Relaxed structures: CdZn3Sn2O8

One point defect at a time was put into CdZn3Sn2O8: Cd-on-Zn antisite; Cd-on-Sn antisite; Li interstitial. The perfect cell has 28 atoms. Its lattice was held, and the atoms relaxed.

A neutral Cd-on-Zn antisite in CdZn3Sn2O8 (R-3m), 28-atom cell, relaxed in r2SCAN:
{"group": "C2/m", "cell": {"a": 10.766, "b": 6.215, "c": 10.754, "beta": 109.49}, "sites": [["Cd", "2d", 0, 0.5, 0.5], ["Cd", "4i", 0.2452, 0, 0.2474], ["O", "4i", 0.1271, 0, 0.8827], ["O", "4i", 0.13, 0, 0.3876], ["O", "4i", 0.1324, 0.5, 0.3742], ["O", "4i", 0.1329, 0.5, 0.8865], ["O", "8j", 0.122, 0.2441, 0.1085], ["O", "8j", 0.1343, 0.2466, 0.6197], ["Sn", "4i", 0.0613, 0.5, 0.1794], ["Sn", "4i", 0.064, 0, 0.6875], ["Zn", "2a", 0, 0, 0], ["Zn", "4e", 0.25, 0.25, 0], ["Zn", "4f", 0.25, 0.25, 0.5]]}

A neutral Cd-on-Zn antisite in CdZn3Sn2O8 (R-3m), 28-atom cell, relaxed in PBEsol:
{"group": "C2/m", "cell": {"a": 10.762, "b": 6.213, "c": 10.733, "beta": 109.53}, "sites": [["Cd", "2d", 0, 0.5, 0.5], ["Cd", "4i", 0.2451, 0, 0.2474], ["O", "4i", 0.1275, 0, 0.8839], ["O", "4i", 0.1309, 0, 0.388], ["O", "4i", 0.1332, 0.5, 0.3755], ["O", "4i", 0.1337, 0.5, 0.8868], ["O", "8j", 0.1222, 0.2431, 0.1082], ["O", "8j", 0.1345, 0.2477, 0.6195], ["Sn", "4i", 0.0613, 0.5, 0.1796], ["Sn", "4i", 0.064, 0, 0.6876], ["Zn", "2a", 0, 0, 0], ["Zn", "4e", 0.25, 0.25, 0], ["Zn", "4f", 0.25, 0.25, 0.5]]}

A neutral Cd-on-Zn antisite in CdZn3Sn2O8 (R-3m), 28-atom cell, relaxed in r2SCAN+D3(BJ):
{"group": "C2/m", "cell": {"a": 10.734, "b": 6.197, "c": 10.716, "beta": 109.5}, "sites": [["Cd", "2d", 0, 0.5, 0.5], ["Cd", "4i", 0.2451, 0, 0.2474], ["O", "4i", 0.1271, 0, 0.883], ["O", "4i", 0.1301, 0, 0.3879], ["O", "4i", 0.1326, 0.5, 0.3744], ["O", "4i", 0.133, 0.5, 0.8865], ["O", "8j", 0.122, 0.2441, 0.1084], ["O", "8j", 0.1344, 0.2467, 0.6197], ["Sn", "4i", 0.0612, 0.5, 0.1794], ["Sn", "4i", 0.064, 0, 0.6876], ["Zn", "2a", 0, 0, 0], ["Zn", "4e", 0.25, 0.25, 0], ["Zn", "4f", 0.25, 0.25, 0.5]]}

A neutral Cd-on-Sn antisite in CdZn3Sn2O8 (R-3m), 28-atom cell, spin-polarized, relaxed in r2SCAN:
28
Lattice="-6.2155 0 0 -3.1077 -5.3828 0 3.1077 -1.7943 10.1374" pbc="T T T"
Sn -3.108 -1.794 0.615
O -3.108 -3.647 1.346
O -4.713 -0.868 1.346
O -1.503 -0.868 1.346
O -6.215 -3.589 1.57
Zn -7.747 -4.473 2.537
Zn -4.684 -4.473 2.537
Zn -6.215 -1.82 2.537
O -3.108 -5.383 3.745
O -6.215 -5.35 3.692
O -4.69 -2.708 3.692
O -1.525 -2.708 3.692
Sn -3.108 -1.794 4.394
Cd -6.215 -3.589 5.066
Sn -3.108 -5.383 5.745
O -3.108 -1.794 6.352
O -4.696 -4.466 6.478
O -1.52 -4.466 6.478
O 0 -1.833 6.478
Zn -6.215 -5.392 7.587
Zn -4.654 -2.687 7.587
Zn -1.562 -2.687 7.587
O -4.807 -6.364 8.698
O -1.408 -6.364 8.698
O -3.108 -3.42 8.698
O 0 -3.589 8.784
Cd -3.108 -5.383 9.596
Cd -3.108 -1.794 10.115

A neutral Cd-on-Sn antisite in CdZn3Sn2O8 (R-3m), 28-atom cell, spin-polarized, relaxed in PBEsol:
28
Lattice="-6.2135 0 0 -3.1067 -5.381 0 3.1067 -1.7937 10.1158" pbc="T T T"
Sn -3.107 -1.794 0.644
O -3.107 -3.649 1.38
O -4.714 -0.866 1.38
O -1.5 -0.866 1.38
O -6.213 -3.587 1.538
Zn -7.749 -4.474 2.522
Zn -4.678 -4.474 2.522
Zn -6.213 -1.815 2.522
O -6.213 -5.333 3.672
O -4.701 -2.714 3.672
O -1.512 -2.714 3.672
O -3.107 -5.381 3.753
Sn -3.107 -1.794 4.371
Cd -6.213 -3.587 5.047
Sn -3.107 -5.381 5.763
O -3.107 -1.794 6.334
O -4.718 -4.451 6.466
O -1.496 -4.451 6.466
O 0 -1.86 6.466
Zn -6.213 -5.396 7.592
Zn -4.647 -2.683 7.592
Zn -1.566 -2.683 7.592
O -4.795 -6.356 8.643
O -1.418 -6.356 8.643
O -3.107 -3.431 8.643
O 0 -3.587 8.777
Cd -3.107 -5.381 9.53
Cd -3.107 -1.794 10.092

A neutral Cd-on-Sn antisite in CdZn3Sn2O8 (R-3m), 28-atom cell, spin-polarized, relaxed in r2SCAN+D3(BJ):
28
Lattice="-6.197 0 0 -3.0985 -5.3668 0 3.0985 -1.7889 10.1012" pbc="T T T"
Sn -3.099 -1.789 0.614
O -3.099 -3.638 1.343
O -4.7 -0.864 1.343
O -1.497 -0.864 1.343
O -6.197 -3.578 1.564
Zn -7.726 -4.461 2.528
Zn -4.668 -4.461 2.528
Zn -6.197 -1.812 2.528
O -3.099 -5.367 3.729
O -6.197 -5.333 3.676
O -4.677 -2.7 3.676
O -1.52 -2.7 3.676
Sn -3.099 -1.789 4.38
Cd -6.197 -3.578 5.047
Sn -3.099 -5.367 5.724
O -3.099 -1.789 6.334
O -4.683 -4.452 6.454
O -1.514 -4.452 6.454
O 0 -1.829 6.454
Zn -6.197 -5.375 7.561
Zn -4.641 -2.679 7.561
Zn -1.556 -2.679 7.561
O -4.791 -6.344 8.667
O -1.406 -6.344 8.667
O 0 -3.578 8.75
O -3.099 -3.412 8.667
Cd -3.099 -5.367 9.562
Cd -3.099 -1.789 10.078

A neutral Li interstitial in CdZn3Sn2O8 (R-3m), 28-atom cell, relaxed in r2SCAN:
29
Lattice="-6.2155 0 0 -3.1077 -5.3828 0 3.1077 -1.7943 10.1374" pbc="T T T"
Cd -0.147 -0.081 0.017
Sn -3.15 -1.815 0.732
O -3.096 -3.675 1.391
O -4.734 -0.838 1.391
O -6.253 -3.607 1.526
O -1.57 -0.903 1.508
Zn -4.658 -4.495 2.576
Zn -1.581 -4.498 2.609
Zn -0.009 -1.781 2.576
O -4.663 -2.689 3.629
O -3.097 -5.373 3.751
O -6.227 -5.31 3.762
O -1.499 -2.733 3.762
Sn -3.093 -1.782 4.391
Cd -6.112 -3.525 5.07
Sn -2.961 -5.295 5.729
O -3.09 -1.78 6.413
O -4.562 -4.375 6.454
O 0.143 -1.758 6.454
O -1.393 -4.39 6.604
Zn -5.959 -5.395 7.399
Zn -1.439 -2.459 7.399
Zn 1.579 -2.673 7.712
Li -1.6 -4.509 8.443
O -4.885 -6.405 8.719
O -0.044 -3.61 8.84
O -1.747 -6.299 8.888
O -3.224 -3.741 8.888
Sn -3.413 -5.556 9.724

A neutral Li interstitial in CdZn3Sn2O8 (R-3m), 28-atom cell, relaxed in PBEsol:
29
Lattice="-6.2135 0 0 -3.1067 -5.381 0 3.1067 -1.7937 10.1158" pbc="T T T"
Cd -0.157 -0.087 0.014
Sn -3.148 -1.814 0.726
O -3.085 -3.682 1.382
O -4.734 -0.825 1.382
O -6.243 -3.601 1.543
O -1.565 -0.9 1.514
Zn -4.651 -4.493 2.57
Zn -1.578 -4.495 2.605
Zn -0.006 -1.777 2.57
O -4.662 -2.688 3.609
O -3.096 -5.371 3.726
O -6.224 -5.301 3.754
O -1.492 -2.735 3.754
Sn -3.09 -1.781 4.387
Cd -6.104 -3.521 5.055
Sn -2.956 -5.29 5.711
O -4.559 -4.36 6.437
O -3.092 -1.782 6.416
O 0.155 -1.763 6.437
O -1.383 -4.383 6.59
Zn -5.951 -5.384 7.378
Zn -1.428 -2.457 7.378
Zn 1.582 -2.671 7.701
Li -1.611 -4.514 8.431
O -4.903 -6.415 8.698
O -0.046 -3.61 8.805
O -1.76 -6.308 8.876
O -3.239 -3.746 8.876
Sn -3.431 -5.565 9.717

A neutral Li interstitial in CdZn3Sn2O8 (R-3m), 28-atom cell, relaxed in r2SCAN+D3(BJ):
29
Lattice="-6.197 0 0 -3.0985 -5.3668 0 3.0985 -1.7889 10.1012" pbc="T T T"
Cd -0.148 -0.082 0.016
Sn -3.141 -1.81 0.728
O -3.083 -3.666 1.385
O -4.719 -0.832 1.385
O -6.228 -3.592 1.522
O -1.566 -0.901 1.505
Zn -4.642 -4.482 2.568
Zn -1.574 -4.483 2.599
Zn -0.008 -1.774 2.568
O -4.648 -2.68 3.613
O -3.09 -5.358 3.734
O -6.209 -5.293 3.748
O -1.494 -2.726 3.748
Sn -3.083 -1.776 4.377
Cd -6.092 -3.514 5.053
Sn -2.953 -5.279 5.708
O -4.55 -4.363 6.433
O -3.086 -1.778 6.393
O 0.141 -1.753 6.433
O -1.389 -4.377 6.58
Zn -5.947 -5.379 7.376
Zn -1.438 -2.456 7.376
Zn 1.575 -2.665 7.684
Li -1.596 -4.496 8.414
O -4.872 -6.387 8.688
O -0.042 -3.599 8.805
O -1.739 -6.279 8.852
O -3.212 -3.729 8.852
Sn -3.404 -5.54 9.689
